Hexagonal ZrPd3Si2 from first principles

This crystal was modelled from ZrCo3Si2 (P6/mmm) by replacing Co by Pd.

Method
The DFT code relaxed the cell in PBEsol, with the DFT code's soft PAW datasets, plane waves to 420 eV, Gaussian smearing of 0.1 eV. A copy was also relaxed with the hybrid HSE06, the machine-learned potential PET-OMat-S and r2SCAN.

Computing times, on virtual CPUs of a shared AMD EPYC server
Method | k-points | One run
PBEsol | 9×9×11 | 23 s on 1 CPU
r2SCAN | 9×9×11 | 24 s on 1 CPU
HSE06 | 7×7×9 | 34 s on 6 CPUs
HISS | 7×7×9 | 32 s on 6 CPUs
PET-OMat-S | n/a | under 1 s on 1 CPU
One run is the wall time to compute the 6-atom cell from scratch, at fixed geometry with those k-points, plus any analysis of its bands, orbitals and charges, which differs between methods.

A machine-learned potential finds that this structure, once disturbed, distorts and gains at least 123 meV per atom. HSE06 tends to make a metal's bands too wide and its moments too large, so a GGA is often nearer to measurement. The density of states is a broadened average over interpolated bands, and can be 20% or more from the value at the Fermi level itself.

Structure
The crystal is hexagonal (P6/mmm). Its primitive cell in extended XYZ format, in Å:
6
Lattice="5.3492 0 0 -2.6746 4.6325 0 0 0 3.7876" pbc="T T T"
Si 0 3.088 0
Si 2.675 1.544 0
Pd 2.675 0 1.894
Pd 1.337 2.316 1.894
Pd -1.337 2.316 1.894
Zr 0 0 0

Properties
Property | PBEsol | HSE06 | PET-OMat-S | r2SCAN
Formation energy (eV/atom) | −0.624 | −0.669 | −0.551 | −0.554
Volume per atom (Å³) | 15.64 | 15.92 | 16.31 | 15.93
Bulk modulus (GPa) | 178 | 171 | 151 | 171
Density of states at E_F (states/eV per atom) | 1.01 | 0.78 | n/a | 0.97
Shear modulus (GPa) | 51 | 53 | 36 | 48
Debye temperature from elasticity (K) | 333 | 341 | 281 | 325
Highest phonon at Γ (cm⁻¹) | 406 | 407 | 376 | 402

It has no band gap in PBEsol, and the states at the Fermi level are mainly Zr d and Pd d. It has none in HSE06 or HISS either.

Stability
At 0 K, PBEsol finds it unstable, with imaginary vibration at the zone centre (down to 38i cm⁻¹).